Relaxed structures: K2P2O5F2

In K2P2O5F2, one P atom in 8 was replaced by Si or Sb. All runs used one cell of 44 atoms, in which the atoms and the lattice relaxed.

Si substituting for P in K2P2O5F2 (C2/c), 1 in 8, spin-polarized, relaxed in HSE06:
44
Lattice="0.043 7.8227 0.0418 6.4382 -3.9143 -7.1599 -6.5741 -3.988 -7.4468" pbc="T T T"
O -0.063 -3.028 -12.714
P 1.179 -2.359 -11.959
K 1.711 1.017 -11.909
F 1.82 -3.697 -11.443
O -0.902 1.424 -11.076
O 0.731 -1.566 -10.793
F -2.204 -4.356 -10.506
K -1.876 -1.173 -9.91
P -1.386 2.21 -9.916
O -4.365 -2.353 -9.417
O -0.246 -4.847 -9.24
O 2.149 1.59 -9.208
O -2.273 1.548 -8.925
O 4.288 -2.326 -8.826
P -5.326 -1.722 -8.482
Si 1.136 2.5 -8.384
K -4.721 2.712 -8.405
K 1.769 -1.137 -8.292
F 1.729 -3.924 -8.003
F -4.701 -0.37 -7.992
O -0.853 -1.517 -7.37
O -5.791 -2.484 -7.301
O 5.721 2.353 -7.241
O 0.862 1.535 -7.141
F -1.861 4.156 -6.678
F 4.624 0.254 -6.514
K -1.846 1.026 -6.288
K 4.617 -2.833 -6.168
P -1.29 -2.318 -6.205
P 5.268 1.605 -6.047
O -4.313 2.163 -5.765
O 2.134 -1.651 -5.646
O 0.008 4.857 -5.408
O -2.246 -1.725 -5.24
O 4.329 2.253 -5.102
P 1.211 -2.303 -4.689
K 1.88 1.047 -4.602
F 1.917 4.177 -4.184
O -0.752 1.497 -3.805
O 0.763 -1.554 -3.494
F -1.877 3.584 -3.084
K -1.8 -1.163 -2.609
P -1.216 2.241 -2.613
O 0.015 2.907 -1.832

Si substituting for P in K2P2O5F2 (C2/c), 1 in 8, spin-polarized, relaxed in PBEsol:
44
Lattice="0.048 7.7189 0.0467 6.3888 -3.8628 -7.1335 -6.4509 -3.9452 -7.3483" pbc="T T T"
O 0.01 -3.066 -12.597
P 1.245 -2.347 -11.843
K 1.763 0.979 -11.798
F 1.912 -3.679 -11.3
O -0.82 1.382 -10.992
O 0.772 -1.538 -10.683
F -2.17 -4.284 -10.46
K -1.802 -1.156 -9.827
P -1.326 2.185 -9.838
O -4.24 -2.333 -9.312
O -0.201 -4.728 -9.167
O 2.193 1.576 -9.154
O 4.247 -2.286 -8.764
O -2.217 1.519 -8.835
P -5.203 -1.695 -8.365
Si 1.179 2.468 -8.29
K -4.613 2.694 -8.288
K 1.787 -1.1 -8.213
F 1.787 -3.852 -7.893
F -4.553 -0.347 -7.849
O -0.787 -1.505 -7.329
O -5.691 -2.474 -7.19
O 5.696 2.332 -7.222
O 0.862 1.499 -7.054
F -1.847 4.062 -6.643
F 4.562 0.215 -6.525
K 4.578 -2.829 -6.156
P -1.251 -2.31 -6.161
K -1.769 0.992 -6.236
P 5.223 1.566 -6.033
O -4.197 2.131 -5.687
O 2.156 -1.63 -5.611
O 0.043 4.716 -5.352
O -2.207 -1.697 -5.191
O 4.279 2.217 -5.077
P 1.234 -2.289 -4.64
K 1.871 1.015 -4.562
F 1.972 4.093 -4.104
O -0.718 1.454 -3.774
O 0.762 -1.524 -3.45
F -1.883 3.563 -3.1
K -1.77 -1.117 -2.599
P -1.202 2.227 -2.593
O 0.023 2.94 -1.816

Si substituting for P in K2P2O5F2 (C2/c), 1 in 8, spin-polarized, relaxed in r2SCAN:
44
Lattice="0.0445 7.5766 0.0422 6.4421 -3.7899 -7.258 -6.2112 -3.8675 -7.2154" pbc="T T T"
O 0.26 -3.081 -12.585
P 1.479 -2.365 -11.822
K 1.981 0.953 -11.789
F 2.147 -3.687 -11.273
O -0.598 1.428 -10.99
O 0.993 -1.562 -10.675
F -1.96 -4.116 -10.463
K -1.581 -1.117 -9.84
P -1.12 2.22 -9.846
O -0.009 -4.548 -9.16
O -3.989 -2.233 -9.153
O 2.348 1.585 -9.126
O 4.349 -2.191 -8.919
O -2.008 1.546 -8.86
Si 1.343 2.491 -8.282
P -4.952 -1.588 -8.225
K 1.941 -1.032 -8.191
K -4.367 2.675 -8.141
F 1.977 -3.722 -7.846
F -4.302 -0.252 -7.704
O -0.635 -1.55 -7.331
O 5.754 2.226 -7.349
O -5.459 -2.359 -7.065
O 1 1.503 -7.074
F 4.59 0.135 -6.669
F -1.722 3.9 -6.652
K 4.62 -2.793 -6.297
K -1.637 0.95 -6.253
P -1.119 -2.337 -6.172
P 5.256 1.473 -6.174
O 2.242 -1.638 -5.577
O -4.018 2.044 -5.526
O 0.152 4.551 -5.349
O -2.073 -1.708 -5.224
O 4.313 2.137 -5.24
P 1.326 -2.306 -4.621
K 1.934 0.992 -4.548
F 2.069 3.949 -4.082
O -0.655 1.485 -3.775
O 0.833 -1.549 -3.446
F -1.839 3.575 -3.124
K -1.698 -1.078 -2.615
P -1.156 2.252 -2.609
O 0.052 2.966 -1.823

Sb substituting for P in K2P2O5F2 (C2/c), 1 in 8, relaxed in HSE06:
44
Lattice="0.0001 7.9635 0.0311 6.5336 -4.0112 -7.2637 -6.481 -4.0112 -7.4237" pbc="T T T"
O 0.035 -3.01 -12.802
K 1.878 1.043 -12.052
P 1.276 -2.338 -12.047
F 1.929 -3.673 -11.541
O -0.838 1.449 -11.111
O 0.826 -1.554 -10.875
F -2.174 -4.479 -10.645
K -1.785 -1.132 -9.993
P -1.367 2.282 -10.002
O 2.457 1.571 -9.478
O -0.203 -4.828 -9.355
O -4.226 -2.335 -9.368
O -2.224 1.638 -8.973
O 4.373 -2.278 -8.877
P -5.211 -1.715 -8.45
K 1.892 -1.243 -8.352
K -4.67 2.826 -8.392
Sb 1.277 2.364 -8.346
F 2.031 -3.935 -7.876
F -4.598 -0.371 -7.926
O -0.745 -1.58 -7.489
O -5.707 -2.495 -7.294
O 5.744 2.415 -7.346
O 0.706 1.486 -6.868
F -1.846 -3.676 -6.753
F 4.66 0.293 -6.669
K 4.686 -2.921 -6.267
P -1.199 -2.323 -6.292
K -1.873 1.053 -6.25
P 5.279 1.643 -6.172
O -4.319 2.291 -5.75
O 2.233 -1.693 -5.686
O 0.041 -2.971 -5.512
O -2.141 -1.677 -5.346
O 4.316 2.265 -5.231
P 1.297 -2.343 -4.741
K 1.896 0.988 -4.539
F 1.933 4.262 -4.258
O -0.741 1.413 -3.711
O 0.86 -1.602 -3.536
F -1.783 3.597 -3.185
K -1.683 -1.15 -2.702
P -1.191 2.274 -2.593
O 0.06 2.948 -1.847

Sb substituting for P in K2P2O5F2 (C2/c), 1 in 8, relaxed in PBEsol:
44
Lattice="0.0014 7.8555 0.0155 6.4806 -3.941 -7.2196 -6.3602 -3.9436 -7.3159" pbc="T T T"
O 0.09 -3.015 -12.673
P 1.326 -2.295 -11.922
K 1.907 1.032 -11.942
F 2.006 -3.626 -11.392
O -0.744 1.449 -11.022
O 0.857 -1.496 -10.753
F -2.14 -4.373 -10.572
K -1.714 -1.072 -9.898
P -1.303 2.292 -9.92
O 2.501 1.554 -9.409
O -0.161 -4.651 -9.261
O -4.1 -2.286 -9.261
O -2.16 1.637 -8.88
O 4.339 -2.242 -8.822
P -5.091 -1.661 -8.333
K 1.901 -1.183 -8.262
Sb 1.311 2.356 -8.269
K -4.561 2.836 -8.284
F -4.455 -0.321 -7.779
F 2.103 -3.845 -7.736
O -0.703 -1.535 -7.422
O 5.715 2.412 -7.321
O -5.611 -2.46 -7.185
O 0.717 1.435 -6.808
F 4.581 0.276 -6.682
F -1.838 4.204 -6.703
K 4.646 -2.893 -6.24
P -1.171 -2.301 -6.23
K -1.831 1.016 -6.207
P 5.223 1.621 -6.155
O -4.216 2.27 -5.683
O 2.249 -1.648 -5.639
O 0.07 4.862 -5.443
O -2.114 -1.656 -5.266
O 4.257 2.249 -5.204
P 1.315 -2.314 -4.684
K 1.894 0.97 -4.503
F 1.986 4.188 -4.197
O -0.699 1.401 -3.712
O 0.854 -1.563 -3.479
F -1.799 3.584 -3.191
K -1.653 -1.091 -2.668
P -1.174 2.263 -2.589
O 0.068 2.982 -1.84

Sb substituting for P in K2P2O5F2 (C2/c), 1 in 8, relaxed in r2SCAN:
44
Lattice="-0.0004 7.6607 0.0144 6.5415 -3.8435 -7.3412 -6.1665 -3.8435 -7.213" pbc="T T T"
O 0.299 -3.016 -12.676
P 1.526 -2.303 -11.92
K 2.1 1.013 -11.948
F 2.204 -3.627 -11.391
O -0.55 1.498 -11.044
O 1.048 -1.511 -10.761
F -1.924 -4.133 -10.575
K -1.531 -1.05 -9.932
P -1.116 2.32 -9.942
O 2.654 1.529 -9.394
O 0.025 -4.464 -9.25
O -3.906 -2.169 -9.137
O 4.439 -2.149 -8.995
O -1.986 1.654 -8.934
Sb 1.472 2.335 -8.262
P -4.894 -1.535 -8.228
K 2.029 -1.109 -8.248
K -4.362 2.78 -8.169
F 2.277 -3.704 -7.693
F -4.26 -0.199 -7.681
O -0.586 -1.576 -7.435
O 5.784 2.282 -7.447
O -5.423 -2.318 -7.085
F 4.628 0.169 -6.816
O 0.841 1.388 -6.843
F -1.727 3.989 -6.707
K 4.712 -2.804 -6.373
P 5.265 1.51 -6.292
P -1.058 -2.324 -6.246
K -1.718 0.983 -6.244
O 2.33 -1.642 -5.604
O -4.082 2.168 -5.548
O 0.175 4.656 -5.454
O 4.288 2.152 -5.376
O -1.995 -1.67 -5.296
P 1.398 -2.324 -4.673
K 1.94 0.964 -4.498
F 2.072 3.991 -4.192
O -0.644 1.445 -3.738
O 0.914 -1.594 -3.477
F -1.769 3.597 -3.207
K -1.591 -1.058 -2.681
P -1.141 2.283 -2.618
O 0.083 2.996 -1.847
